Tetragonal MgAg5Zn2 from first principles

The starting structure is a calculated one from the Alexandria database (agm005842888).

How was it computed?
Structure relaxed by r2SCAN in the program VASP. Also run on that structure: RPA@r2SCAN (VASP). Relaxed separately: PBEsol (VASP) and the machine-learned potential PET-OMAD-S.

Computing times, on virtual CPUs of a shared AMD EPYC server
Method | k-points | One run
r2SCAN (VASP) | 9×9×9 | not given
r2SCAN (GPAW) | 9×9×9 | 5.3 min on 8 CPUs
PBEsol (VASP) | 9×9×9 | not given
r2SCAN-L (VASP) | 9×9×9 | not given
RPA@r2SCAN (VASP) | n/a | not given
PET-OMAD-S | n/a | under 1 s on 1 CPU
One run is the wall time to compute the 8-atom cell from scratch, at fixed geometry with those k-points, plus any analysis of its bands, orbitals and charges, which differs between methods. The RPA's time for a cell covers about twenty starts of its program, on the primitive cell and several k-meshes, which count as one run.

A machine-learned potential finds that this structure, once disturbed, distorts and gains at least 14 meV per atom. The RPA's numerical error is about 5 meV per atom in a crystal with a clear gap and 15 in one without, or at times three times that, so it doesn't resolve smaller differences. The density of states is a broadened average over interpolated bands, and can be 20% or more from the value at the Fermi level itself. A review of the runs doubts the density of states, as the k-mesh, or the interpolation on it, may be too coarse.

What does the calculation predict?
Property | r2SCAN | PBEsol | RPA@r2SCAN | PET-OMAD-S
Formation energy (eV/atom) | −0.051 | −0.084 | −0.076 | −0.084
Volume per atom (Å³) | 16.55 | 16.13 | n/a | 16.08
Density of states at E_F (states/eV per atom) | 0.29 | 0.30 | n/a | n/a

It has no band gap in r2SCAN. With 12×12×12 k-points in place of 9×9×9, r2SCAN gives a density of states at E_F of 0.25 states/eV per atom.

What is known of its stability?
At 0 K, PET-OMAD-S finds it unstable, with imaginary vibration at the zone centre (down to 35i cm⁻¹).

Where are the atoms?
The crystal is tetragonal (I4/mmm). Its primitive cell in POSCAR format:
MgAg5Zn2
1.0
-3.2594 3.2594 3.1166
3.2594 -3.2594 3.1166
3.2594 3.2594 -3.1166
Mg Zn Ag
1 2 5
Direct
0 0 0
0.5 0 0.5
0 0.5 0.5
0.5 0.5 0
0.5 0.5 0.5
0.5 0 0
0 0 0.5
0 0.5 0